Computed properties of Sr4Al3In (Pm)

This crystal was built from SrAl (R-3m) by replacing 25% of the Al by In in an ordered pattern.

The geometry is from r2SCAN (our DFT code, 500 eV cutoff) under symmetry constraints. Values from PBEsol (our DFT code) and the machine-learned potential PET-OMat-S follow a separate relaxation.

Computing times, on virtual CPUs of a shared AMD EPYC server
Method | k-points | One run
r2SCAN (our DFT code) | 9×5×5 | 2.5 min on 1 CPU
r2SCAN (VASP) | 9×5×5 | not given
PBEsol (our DFT code) | 9×5×5 | 83 s on 1 CPU
r2SCAN+D4 (our DFT code) | 9×5×5 | 91 s on 1 CPU
HSE06 (our DFT code) | 5×3×3 | 61 s on 2 CPUs
PET-OMat-S | n/a | under 1 s on 1 CPU
One run is the wall time to compute the 8-atom cell from scratch, at fixed geometry with those k-points, plus any analysis of its bands, orbitals and charges, which differs between methods.

Formation energy (eV/atom): r2SCAN gives −0.286, PBEsol gives −0.203, PET-OMat-S gives −0.199
Volume per atom (Å³): r2SCAN gives 38.23, PBEsol gives 36.68, PET-OMat-S gives 38.10
Bulk modulus (GPa): PET-OMat-S gives 21

It has no band gap in r2SCAN.

At 0 K, PBEsol finds no imaginary vibration at the zone centre.

The crystal is monoclinic (Pm). Its primitive cell in fractional coordinates:
a, b, c = 4.567, 7.922, 8.855 Å; α, β, γ = 107.3°, 90°, 90°
In 0 0.6677 0.004
Al 0.5 0.1677 0.0022
Al 0 0.3248 0.9968
Al 0.5 0.8404 0.9968
Sr 0 0.911 0.7276
Sr 0.5 0.4087 0.7307
Sr 0 0.0929 0.2717
Sr 0.5 0.5868 0.2701